Relaxed structures: Cd5ZnS3Se3

One point defect at a time was put into Cd5ZnS3Se3: Se vacancy (site 1 of 3); Cd vacancy (site 1 of 3). The perfect cell has 24 atoms. Its lattice was held, and the atoms relaxed.

Cd5ZnS3Se3 (R3), relaxed in PBEsol (our DFT code):
{"group": "R3", "cell": {"a": 7.178, "c": 20.412}, "sites": [["Cd", "3a", 0, 0, 0.6743], ["Cd", "3a", 0, 0, 0.9996], ["Cd", "9b", 0.0015, 0.3425, 0.8286], ["S", "9b", 0.0212, 0.35, 0.0386], ["Se", "3a", 0, 0, 0.2161], ["Se", "3a", 0, 0, 0.5458], ["Se", "3a", 0, 0, 0.8711], ["Zn", "3a", 0, 0, 0.3375]]}

Cd5ZnS3Se3 (R3), relaxed in vdW-DF-cx (SIESTA):
{"group": "R3", "cell": {"a": 7.19, "c": 20.455}, "sites": [["Cd", "3a", 0, 0, 0.675], ["Cd", "3a", 0, 0, 0.9986], ["Cd", "9b", 0.0024, 0.3449, 0.8283], ["S", "9b", 0.0211, 0.3489, 0.0384], ["Se", "3a", 0, 0, 0.2169], ["Se", "3a", 0, 0, 0.5463], ["Se", "3a", 0, 0, 0.87], ["Zn", "3a", 0, 0, 0.3388]]}

A neutral Se vacancy (site 1 of 3) in Cd5ZnS3Se3 (R3), 24-atom cell, relaxed in r2SCAN (our DFT code):
23
Lattice="-3.6209 6.2715 0 -3.6209 -6.2715 0 3.6209 -2.0905 13.7162" pbc="T T T"
Cd -3.621 2.09 0.01
Cd 0 0 0.156
Zn -3.621 -2.091 0.28
S -1.31 -2.132 0.933
S -4.741 -0.068 0.933
S -1.191 2.2 0.933
Cd -0.983 -2.479 3.536
Cd -4.603 0.388 3.536
Cd -1.655 2.091 3.536
Se -3.621 -2.091 4.221
Se 0 0 4.327
Cd -3.621 2.091 6.573
Zn 0 0 6.815
Cd -3.621 -2.091 6.861
S -1.322 -6.208 7.551
S -1.095 -2.023 7.551
S -1.204 1.959 7.551
Cd -1.164 -6.2 10.15
Cd -1.167 -2.163 10.15
Cd -1.29 2.092 10.15
Se -3.621 -2.09 11.134
Se 0 0 11.083
Se 0 -4.181 11.391

A neutral Se vacancy (site 1 of 3) in Cd5ZnS3Se3 (R3), 24-atom cell, relaxed in PBEsol (our DFT code):
23
Lattice="-3.5892 6.2166 0 -3.5892 -6.2166 0 3.5892 -2.0722 13.6082" pbc="T T T"
Cd -3.589 2.072 0.005
Cd 0 0 0.159
Zn -3.589 -2.072 0.291
S -1.289 -2.117 0.939
S -4.701 -0.058 0.939
S -1.188 2.175 0.939
Cd -0.97 -2.458 3.521
Cd -4.565 0.389 3.521
Cd -1.644 2.069 3.521
Se -3.589 -2.072 4.186
Se 0 0 4.3
Cd -3.589 2.072 6.446
Cd -3.589 -2.072 6.812
Zn 0 0 6.779
S -1.3 -6.147 7.485
S -1.085 -2.017 7.485
S -1.205 1.948 7.485
Cd -1.148 -6.142 10.059
Cd -1.156 -2.151 10.059
Cd -1.285 2.077 10.059
Se 0 0 10.988
Se -3.589 -2.072 11.051
Se 0 -4.144 11.313

A neutral Se vacancy (site 1 of 3) in Cd5ZnS3Se3 (R3), 24-atom cell, relaxed in vdW-DF-cx (SIESTA):
23
Lattice="-3.5952 6.227 0 -3.5952 -6.227 0 3.5952 -2.0757 13.6369" pbc="T T T"
Cd 0 0 0.209
Zn -3.595 -2.076 0.388
S -1.272 -2.144 0.985
S -4.698 -0.03 0.985
S -1.221 2.174 0.985
Cd -0.941 -2.499 3.568
Cd -4.556 0.435 3.568
Cd -1.694 2.064 3.568
Se -3.595 -2.076 4.183
Se 0 0 4.318
Cd -3.595 2.076 6.244
Cd -3.595 -2.076 6.836
Zn 0 0 6.831
S -1.279 -6.125 7.468
S -1.069 -2.057 7.468
S -1.247 1.954 7.468
Cd -1.111 -6.132 10.052
Cd -1.16 -2.199 10.052
Cd -1.324 2.104 10.052
Se 0 0 10.943
Se -3.595 -2.076 11.093
Se 0 -4.151 11.4
Cd 0 0 13.581

A neutral Cd vacancy (site 1 of 3) in Cd5ZnS3Se3 (R3), 24-atom cell, spin-polarized, relaxed in r2SCAN (our DFT code):
23
Lattice="-3.6209 6.2715 0 -3.6209 -6.2715 0 3.6209 -2.0905 13.7162" pbc="T T T"
Cd -3.548 2.093 0.006
S -1.307 -2.078 0.743
S -4.739 -0.12 0.744
S -4.698 -4.064 0.821
Cd -1.24 -2.062 3.293
Cd -4.865 -0.039 3.292
Cd -1.173 2.091 3.358
Se -3.645 2.085 4.274
Se -3.626 -2.075 4.395
Se -0.012 -0.017 4.435
Cd -0.095 -4.234 6.99
Zn -0.028 -0.015 7.002
Cd -3.71 -2.06 7.114
S -1.439 -6.266 7.703
S -1.178 -1.985 7.7
S -1.213 1.942 7.693
Cd -1.136 -2.087 10.288
Cd -1.187 2.052 10.284
Se -3.696 -1.904 11.002
Se 0.312 0.004 11.081
Se -0.052 -4.327 11.251
Cd -3.598 -2.072 13.628
Zn 0.029 -4.187 13.715

A neutral Cd vacancy (site 1 of 3) in Cd5ZnS3Se3 (R3), 24-atom cell, spin-polarized, relaxed in PBEsol (our DFT code) (doubtful):
23
Lattice="-3.5892 6.2166 0 -3.5892 -6.2166 0 3.5892 -2.0722 13.6082" pbc="T T T"
S -1.307 -2.063 0.724
S -4.716 -0.117 0.731
S -4.682 -4.033 0.807
Cd -1.227 -2.045 3.245
Cd -4.819 -0.038 3.256
Cd -1.167 2.069 3.318
Se -3.614 2.069 4.254
Se -3.591 -2.062 4.362
Se -0.011 -0.02 4.4
Cd -0.092 -4.207 6.96
Zn 0.005 -0.013 6.963
Cd -3.677 -2.023 7.069
S -1.19 1.932 7.642
S -1.407 -6.207 7.708
S -1.162 -1.967 7.65
Cd -1.127 -2.049 10.227
Cd -1.162 2.013 10.221
Se -3.694 -1.851 10.905
Se 0.386 -0.001 10.972
Se -0.072 -4.314 11.139
Cd -3.582 -2.053 13.513
Zn 0.01 -4.156 13.593
Cd 0.045 -0.003 13.573

A neutral Cd vacancy (site 1 of 3) in Cd5ZnS3Se3 (R3), 24-atom cell, spin-polarized, relaxed in vdW-DF-cx (SIESTA) (doubtful):
23
Lattice="-3.5952 6.227 0 -3.5952 -6.227 0 3.5952 -2.0757 13.6369" pbc="T T T"
S -1.305 -2.069 0.707
S -4.721 -0.12 0.676
S -4.684 -4.048 0.841
Cd -1.22 -2.036 3.243
Cd -4.825 -0.038 3.2
Cd -1.156 2.068 3.369
Se -3.632 2.063 4.266
Se -3.592 -2.037 4.382
Se 0.024 -0.03 4.433
Cd -0.121 -4.227 6.984
Zn 0.026 -0.011 7.012
Cd -3.706 -1.999 7.101
S -1.203 1.942 7.639
S -1.174 -1.968 7.666
S -1.413 -6.207 7.855
Cd -1.123 -2.065 10.243
Cd -1.174 2.016 10.219
Se -3.729 -1.809 10.897
Se 0.43 0.003 10.971
Se -0.102 -4.385 11.141
Cd -3.602 -2.049 13.52
Zn 0.009 -4.188 13.617
Cd 0.07 0.003 13.594
